Computed properties of Mg2Bi (P-6m2)

Mg2Bi was modelled from In2Bi (P6/mmm) by replacing In by Mg, then relaxing it anew from a structure of space group P-6m2.

How was it computed?
Structure relaxed by PBE in the program GPAW. Also run on that structure: PBE+D3(BJ)+SOC (VASP). Relaxed separately: the machine-learned potential SevenNet-l3i5.

Computing times, on virtual CPUs of a shared server
Method | k-points | One run
PBE (GPAW) | 8×8×10 | 50 s on 2 CPUs
PBE+D3(BJ)+SOC (VASP) | 8×8×10 | not given
r2SCAN (VASP) | 8×8×10 | not given
SevenNet-l3i5 | n/a | under 1 s on 1 CPU
One run is the wall time to compute the 3-atom cell from scratch, at fixed geometry with those k-points, plus any analysis of its bands, orbitals and charges, which differs between methods.

A machine-learned potential finds that this structure, once disturbed, distorts and gains at least 49 meV per atom. The density of states is a broadened average over interpolated bands, and can be 20% or more from the value at the Fermi level itself. The Fermi velocity is from interpolated bands, which at times puts it 10 to 20% too low.

Where are the atoms?
Hexagonal, P-6m2 (No. 187), with a = 5.146 Å, c = 3.466 Å
Mg 1b (0, 0, 1/2), 1c (1/3, 2/3, 0)
Bi 1f (2/3, 1/3, 1/2)

What is known of its stability?
At 0 K, local-orbital LDA in the program SIESTA finds it unstable, with imaginary vibration at the zone centre (down to 46i cm⁻¹). In PBE another structure, of space group I4/mmm, lies 38 meV/atom lower.

What does the calculation predict?
Property | Method and value
Formation energy (eV/atom) | PBE gives −0.009, SevenNet-l3i5 gives −0.022
Volume per atom (Å³) | PBE gives 26.49, SevenNet-l3i5 gives 26.50
Density of states at E_F (states/eV per atom) | PBE gives 0.54, PBE+D3(BJ)+SOC gives 0.56
Highest phonon at Γ (cm⁻¹) | SevenNet-l3i5 gives 165
Mean Fermi velocity (10⁵ m/s) | PBE gives 8.5, PBE+D3(BJ)+SOC gives 7.8

It has no band gap in PBE, and the states at the Fermi level are mainly Bi p and Mg s. Local-orbital LDA in the program SIESTA disagrees on the highest TO phonon at Γ, giving 225 cm⁻¹.